Relaxed structures: CaLa2ZrO6

Films of CaLa2ZrO6 with (10-10) faces were cut to different thicknesses. Each has the bulk's composition, and bare surfaces. Indices refer to the conventional cell of the ordered crystal (R-3). The in-plane lattice was held at the bulk's, and all atoms relaxed.

The (10-10) surface of CaLa2ZrO6 (R-3), 3.4 Å film, relaxed in HSE06:
20
Lattice="5.9772 0 0 0 14.4528 0 0 0 15.4804" pbc="T T F"
O 4.109 2.694 6.323
O 0.964 0.634 6.38
Ca 2.755 4.589 6.449
O 1.392 6.369 6.535
Zr 5.892 2.185 6.981
O 3.805 13.362 7.072
La 2.943 8.004 7.213
O 4.047 5.974 7.383
La 2.908 1.148 7.736
O 1.423 3.222 7.668
La 0.081 13.305 7.744
O 1.566 11.23 7.813
O 4.919 8.478 8.098
La 0.045 6.448 8.268
O 5.16 1.091 8.408
Zr 3.073 12.268 8.499
O 1.596 8.084 8.945
Ca 0.233 9.864 9.031
O 2.025 13.819 9.1
O 4.857 11.758 9.158

The (10-10) surface of CaLa2ZrO6 (R-3), 3.4 Å film, relaxed in PBEsol:
20
Lattice="5.9546 0 0 0 14.3096 0 0 0 15.4804" pbc="T T F"
O 4.071 2.663 6.338
O 0.972 0.637 6.381
Ca 2.738 4.556 6.421
O 1.395 6.329 6.555
Zr 5.874 2.183 6.99
O 3.781 13.235 7.066
O 4.081 5.946 7.246
La 2.936 7.95 7.197
O 1.424 3.228 7.693
La 0.081 13.166 7.727
La 2.896 1.144 7.754
O 1.553 11.081 7.787
O 4.85 8.363 8.235
La 0.041 6.36 8.284
O 5.151 1.074 8.415
Zr 3.058 12.126 8.49
O 1.582 7.981 8.926
Ca 0.239 9.754 9.059
O 4.861 11.647 9.143
O 2.005 13.673 9.099

The (10-10) surface of CaLa2ZrO6 (R-3), 3.4 Å film, relaxed in r2SCAN:
20
Lattice="5.985 0 0 0 14.3793 0 0 0 15.4804" pbc="T T F"
O 4.083 2.678 6.328
O 0.983 0.652 6.373
Ca 2.743 4.588 6.396
O 1.392 6.373 6.512
Zr 5.892 2.198 6.975
O 3.802 13.293 7.071
La 2.944 8.007 7.219
O 4.069 5.952 7.308
O 1.391 3.276 7.676
La 0.09 13.216 7.701
La 2.902 1.163 7.779
O 1.601 11.104 7.804
O 4.908 8.427 8.173
La 0.048 6.373 8.261
O 5.176 1.086 8.41
Zr 3.086 12.182 8.506
O 1.601 8.006 8.968
Ca 0.25 9.791 9.085
O 2.009 13.727 9.108
O 4.895 11.701 9.152

The (10-10) surface of CaLa2ZrO6 (R-3), 5.2 Å film, relaxed in HSE06:
30
Lattice="5.9772 0 0 0 14.4528 0 0 0 17.1994" pbc="T T F"
O 1.549 6.178 6.185
O 2.873 13.241 6.251
Ca 2.984 4.439 6.563
La 2.628 8.106 6.567
O 1.779 10.175 6.793
O 5.029 3.633 7.098
La 2.671 0.785 7.301
O 0.334 0.659 7.503
Zr 2.618 11.857 7.566
La 5.967 5.699 7.912
O 4.59 7.915 7.852
O 1.863 3.191 7.965
O 3.519 5.666 8.348
O 4.326 11.393 8.478
Zr 0 2.409 8.6
Ca 0 9.635 8.6
O 1.651 7.878 8.722
O 2.458 13.605 8.851
O 4.114 1.626 9.234
O 1.387 11.356 9.347
La 0.01 13.571 9.287
Zr 3.359 7.414 9.633
O 5.644 4.158 9.696
La 3.306 4.033 9.899
O 0.948 1.184 10.102
O 4.198 9.096 10.406
Ca 2.993 0.379 10.636
La 3.35 11.165 10.633
O 3.104 6.029 10.948
O 4.428 13.093 11.014

The (10-10) surface of CaLa2ZrO6 (R-3), 5.2 Å film, relaxed in PBEsol:
30
Lattice="5.9546 0 0 0 14.3096 0 0 0 17.1994" pbc="T T F"
O 1.527 6.11 6.19
O 2.89 13.125 6.271
Ca 2.977 4.397 6.555
La 2.618 8.023 6.553
O 1.753 10.069 6.814
O 4.999 3.587 7.103
La 2.676 0.796 7.322
O 0.343 0.635 7.504
Zr 2.625 11.738 7.588
O 4.566 7.851 7.837
La 5.952 5.664 7.924
O 1.864 3.17 7.961
O 3.498 5.616 8.324
O 4.343 11.296 8.502
Zr 0 2.385 8.6
Ca 0 9.54 8.6
O 1.612 7.783 8.697
O 2.457 13.464 8.875
O 4.091 1.599 9.239
La 0.002 13.416 9.275
O 1.388 11.228 9.362
Zr 3.33 7.341 9.612
O 5.611 4.135 9.696
La 3.279 3.974 9.877
O 0.955 1.183 10.096
O 4.201 9.011 10.385
Ca 2.977 0.373 10.645
La 3.337 11.056 10.646
O 3.065 5.955 10.928
O 4.428 12.97 11.009

The (10-10) surface of CaLa2ZrO6 (R-3), 5.2 Å film, relaxed in r2SCAN:
30
Lattice="5.985 0 0 0 14.3793 0 0 0 17.1994" pbc="T T F"
O 1.542 6.145 6.157
O 2.909 13.175 6.26
Ca 2.992 4.416 6.535
La 2.631 8.074 6.525
O 1.762 10.13 6.807
O 5.014 3.587 7.092
La 2.7 0.798 7.308
O 0.335 0.635 7.506
Zr 2.642 11.797 7.59
O 4.589 7.891 7.82
O 1.864 3.185 7.946
La 0.001 5.692 7.911
O 3.508 5.639 8.326
O 4.363 11.347 8.502
Zr 0 2.397 8.6
Ca 0 9.586 8.6
O 1.622 7.826 8.698
O 2.477 13.534 8.873
O 4.121 1.608 9.254
La -0.001 13.481 9.288
O 1.396 11.281 9.38
Zr 3.343 7.375 9.609
O 5.65 4.158 9.694
La 3.285 3.995 9.891
O 0.971 1.207 10.108
O 4.223 9.042 10.392
Ca 2.993 0.377 10.664
La 3.354 11.098 10.675
O 3.076 5.997 10.939
O 4.443 13.027 11.043

The (10-10) surface of CaLa2ZrO6 (R-3), 6.9 Å film, relaxed in HSE06:
40
Lattice="5.9772 0 0 0 14.4528 0 0 0 18.9183" pbc="T T F"
O 1.844 6.541 6.464
O 3.853 13.662 6.525
O 1.887 10.475 6.809
O 5.27 8.157 6.933
Ca 2.898 4.771 7.132
La 3.063 8.269 7.053
Zr 2.93 12.07 7.249
O 0.475 1.04 7.292
La 2.746 1.087 7.461
O 4.096 2.968 7.453
O 1.04 4.005 8.056
La 0.198 6.426 8.109
Ca 0.147 9.795 8.173
O 4.431 11.349 8.221
La 5.633 13.61 8.368
Zr 5.741 2.563 8.553
O 3.822 6.245 8.561
O 1.99 13.191 8.559
O 1.611 8.11 9.088
O 4.387 0.832 9.192
O 4.579 8.803 9.727
O 1.378 1.525 9.83
O 5.144 3.39 10.357
Zr 3.224 7.072 10.365
O 0.999 10.897 10.359
La 3.333 10.478 10.551
O 4.535 12.739 10.698
Ca 2.842 14.293 10.745
La 2.791 3.209 10.809
O 1.949 5.63 10.862
O 4.869 6.667 11.465
La 0.242 8.548 11.457
O 2.514 8.596 11.627
Zr 0.058 12.019 11.669
Ca 0.091 4.864 11.786
La 5.903 1.366 11.866
O 3.695 1.478 11.985
O 1.101 13.613 12.109
O 5.113 10.426 12.393
O 1.145 3.095 12.454

The (10-10) surface of CaLa2ZrO6 (R-3), 6.9 Å film, relaxed in PBEsol:
40
Lattice="5.9546 0 0 0 14.3096 0 0 0 18.9183" pbc="T T F"
O 3.875 13.528 6.526
O 1.852 6.456 6.602
O 1.897 10.34 6.796
O 5.315 8.008 7.058
La 3.115 8.187 7.128
Ca 2.998 4.727 7.157
Zr 2.941 11.937 7.249
O 0.498 0.965 7.263
O 4.203 2.92 7.288
La 2.762 1.085 7.41
O 1.28 3.82 8.19
Ca 0.197 9.692 8.208
O 4.426 11.196 8.241
La 0.291 6.322 8.285
La 5.633 13.458 8.402
Zr 5.742 2.507 8.512
O 2.009 13.044 8.574
O 3.861 6.134 8.663
O 4.343 0.855 9.147
O 1.689 8.121 9.098
O 1.288 1.419 9.821
O 4.589 8.685 9.771
O 5.071 3.406 10.256
O 0.969 10.805 10.344
Zr 3.189 7.033 10.406
La 3.299 10.391 10.517
La 2.686 3.217 10.633
O 1.697 5.719 10.728
O 4.506 12.654 10.678
Ca 2.78 14.157 10.71
La 0.215 8.455 11.509
O 4.729 6.619 11.63
O 2.479 8.575 11.655
Zr 0.036 11.913 11.67
La 5.817 1.352 11.79
Ca 5.934 4.813 11.762
O 3.617 1.532 11.86
O 1.08 13.509 12.122
O 1.125 3.084 12.316
O 5.056 10.321 12.392

The (10-10) surface of CaLa2ZrO6 (R-3), 6.9 Å film, relaxed in r2SCAN:
40
Lattice="5.985 0 0 0 14.3793 0 0 0 18.9183" pbc="T T F"
O 3.892 13.582 6.482
O 1.864 6.473 6.567
O 1.887 10.412 6.773
O 5.334 8.052 7.047
Ca 3.026 4.746 7.145
La 3.119 8.232 7.067
Zr 2.956 11.995 7.224
O 0.52 0.968 7.252
La 2.798 1.105 7.34
O 4.266 2.952 7.257
O 1.321 3.801 8.195
Ca 0.196 9.741 8.223
O 4.438 11.239 8.222
La 0.294 6.356 8.273
La 5.671 13.523 8.394
Zr 5.782 2.513 8.513
O 2.031 13.097 8.566
O 3.88 6.151 8.674
O 4.349 0.862 9.109
O 1.732 8.177 9.067
O 4.628 8.724 9.81
O 1.261 1.41 9.851
O 5.097 3.435 10.244
Zr 3.196 7.073 10.405
O 0.961 10.868 10.352
La 3.306 10.442 10.525
La 2.699 3.23 10.645
O 1.671 5.785 10.724
O 4.539 12.727 10.696
Ca 2.797 14.224 10.696
La 0.195 8.481 11.578
O 4.712 6.635 11.662
O 2.473 8.619 11.666
Zr 0.037 11.97 11.694
Ca 5.951 4.84 11.773
La 5.858 1.354 11.852
O 3.643 1.534 11.871
O 1.105 13.553 12.145
O 1.129 3.113 12.351
O 5.086 10.384 12.436
